Relaxed structures: SiC

In SiC, a fraction x of the Si atoms was replaced by Sn. Every composition used one cell of 6 atoms with 3 of these sites, and the atoms and the lattice relaxed.

SnSi2C3 (Imm2), relaxed in r2SCAN (VASP):
{"group": "Imm2", "cell": {"a": 3.222, "b": 9.709, "c": 4.595}, "sites": [["C", "2b", 0, 0.5, 0.1955], ["C", "4d", 0, 0.1838, 0.2748], ["Si", "4d", 0, 0.3299, 0.0026], ["Sn", "2a", 0, 0, 0.9995]]}

SnSi2C3 (Imm2), relaxed in GAM (VASP):
{"group": "Imm2", "cell": {"a": 3.226, "b": 9.717, "c": 4.602}, "sites": [["C", "2b", 0, 0.5, 0.1952], ["C", "4d", 0, 0.1839, 0.275], ["Si", "4d", 0, 0.3299, 0.0029], ["Sn", "2a", 0, 0, 0.999]]}

SnSi2C3 (Imm2), relaxed in LDA (GPAW):
{"group": "Imm2", "cell": {"a": 3.201, "b": 9.641, "c": 4.558}, "sites": [["C", "2b", 0, 0.5, 0.1984], ["C", "4d", 0, 0.1829, 0.2737], ["Si", "4d", 0, 0.33, 0.0022], ["Sn", "2a", 0, 0, 0.9998]]}

Sn2SiC3 (Imm2), relaxed in PBEsol (VASP):
{"group": "Imm2", "cell": {"a": 3.382, "b": 10.192, "c": 4.816}, "sites": [["C", "2b", 0, 0.5, 0.2963], ["C", "4d", 0, 0.1519, 0.2249], ["Si", "2a", 0, 0, 0.0046], ["Sn", "4d", 0, 0.3368, 0.9997]]}

Sn2SiC3 (Imm2), relaxed in LDA (GPAW):
{"group": "Imm2", "cell": {"a": 3.356, "b": 10.107, "c": 4.776}, "sites": [["C", "2b", 0, 0.5, 0.2949], ["C", "4d", 0, 0.1524, 0.2257], ["Si", "2a", 0, 0, 0.0044], ["Sn", "4d", 0, 0.3367, 0.9997]]}

SnC (F-43m), relaxed in GAM (VASP):
{"group": "F-43m", "cell": {"a": 5.101}, "sites": [["C", "4d", 0.25, 0.25, 0.75], ["Sn", "4a", 0, 0, 0]]}

SnC (F-43m), relaxed in LDA (GPAW):
{"group": "F-43m", "cell": {"a": 4.984}, "sites": [["C", "4c", 0.25, 0.25, 0.25], ["Sn", "4a", 0, 0, 0]]}
